Crystal record: Cu4In7Sn (P-43m)

Cu4In7Sn was derived from Au4In7Sn (P-43m; itself made from AuIn2 by substitution) by replacing Au by Cu.

We optimised the atoms and lattice with plane-wave PBE in Quantum ESPRESSO, keeping the symmetry. For comparison we relaxed it with the machine-learned potential MACE-MPA-0.

Computing times, on virtual CPUs of a shared server
Method | k-points | One run
PBE (Quantum ESPRESSO) | 5×5×5 | 3.8 min on 8 CPUs
MACE-MPA-0 | n/a | under 1 s on 1 CPU
One run is the wall time to compute the 12-atom cell from scratch, at fixed geometry with those k-points, plus any analysis of its bands, orbitals and charges, which differs between methods.

The density of states is a broadened average over interpolated bands, and can be 20% or more from the value at the Fermi level itself.

The crystal is cubic (P-43m). Its primitive cell in POSCAR format:
Cu4In7Sn
1.0
6.3778 0 0
0 6.3778 0
0 0 6.3778
In Sn Cu
7 1 4
Direct
0 0 0
0.5 0 0.5
0 0.5 0
0 0.5 0.5
0.5 0 0
0.5 0.5 0
0 0 0.5
0.5 0.5 0.5
0.2509 0.2509 0.2509
0.7491 0.2509 0.7491
0.2509 0.7491 0.7491
0.7491 0.7491 0.2509

Property | PBE | MACE-MPA-0
Formation energy (eV/atom) | −0.015 | −0.008
Volume per atom (Å³) | 21.62 | 22.07
Bulk modulus (GPa) | n/a | 55
Density of states within 0.4 eV of E_F (states/eV per atom) | 0.34 | n/a
Highest phonon at Γ (cm⁻¹) | n/a | 139

It has no band gap in PBE. Local-orbital LDA in the program SIESTA disagrees on the highest TO phonon at Γ, giving 194 cm⁻¹.

At 0 K, local-orbital LDA in the program SIESTA finds no imaginary vibration at the zone centre.